Ti2NiAg (Fm-3m)

This crystal was derived from Sc2NiAg (Fm-3m) by replacing Sc by Ti.

Structure relaxed by r2SCAN in our DFT code. Also run on that structure: the hybrid HSE06 (our DFT code) and RPA@r2SCAN (VASP). Relaxed separately: PBEsol (our DFT code).

Computing times, on virtual CPUs of a shared AMD EPYC server
Method | k-points | One run
r2SCAN (our DFT code) | 11×11×11 | 25 s on 1 CPU
r2SCAN (GPAW) | 11×11×11 | not given
PBEsol (our DFT code) | 11×11×11 | 18 s on 1 CPU
SCAN (VASP) | 11×11×11 | not given
OFR2 (VASP) | 11×11×11 | not given
HSE06 (our DFT code) | 9×9×9 | 35 s on 4 CPUs
RPA@r2SCAN (VASP) | n/a | not given
PBEsol+DMFT (w2dynamics) | 16×16×16 | not given
One run is the wall time to compute the 4-atom cell from scratch, at fixed geometry with those k-points, plus any analysis of its bands, orbitals and charges, which differs between methods. The RPA's time for a cell covers about twenty starts of its program, on the primitive cell and several k-meshes, which count as one run. DMFT's k-points and times are for primitive cells, which can have fewer atoms, and one run covers its bands and all the iterations of its loop.

A machine-learned potential finds that this structure, once disturbed, distorts and gains at least 59 meV per atom. The properties listed below are for a state with no moment on Ni. The RPA's numerical error is about 5 meV per atom in a crystal with a clear gap and 15 in one without, or at times three times that, so it doesn't resolve smaller differences. Its formation energies count from magnetic elements whose own energies can be 0.1 to 0.2 eV per atom off. The Fermi velocity is from interpolated bands, which at times puts it 10 to 20% too low. HSE06 tends to make a metal's bands too wide and its moments too large, so a GGA is often nearer to measurement. The density of states is a broadened average over interpolated bands, and can be 20% or more from the value at the Fermi level itself.

Cubic, Fm-3m (No. 225), with a = 6.253 Å
Ti 8c (1/4, 1/4, 1/4)
Ni 4a (0, 0, 0)
Ag 4b (0, 0, 1/2)

Property | r2SCAN | HSE06 | PBEsol | RPA@r2SCAN
Formation energy (eV/atom) | 0.029 | n/a | −0.026 | −0.010
Volume per atom (Å³) | 15.28 | n/a | 14.96 | n/a
Density of states at E_F (states/eV per atom) | 1.63 | 1.14 | 1.67 | n/a
Highest phonon at Γ (cm⁻¹) | n/a | n/a | 228 | n/a
Mean Fermi velocity (10⁵ m/s) | 2.3 | 3.0 | 2.3 | n/a

It has no band gap in r2SCAN, and the states at the Fermi level are mainly Ti d. It has none in HSE06 either. Dynamical mean-field theory (PBEsol+DMFT in w2dynamics; U = 8.5 eV and J = 0.93 eV on Ni d; U = 3.7 eV and J = 0.57 eV on Ti d) describes the paramagnet at 600 K. Such results depend on U and J. The paramagnet is a Fermi liquid. It has a mass enhancement of 1.4 and no large unscreened d moment.

At 0 K, PBEsol finds almost no stiffness against one strain. In r2SCAN it is unstable against its elements.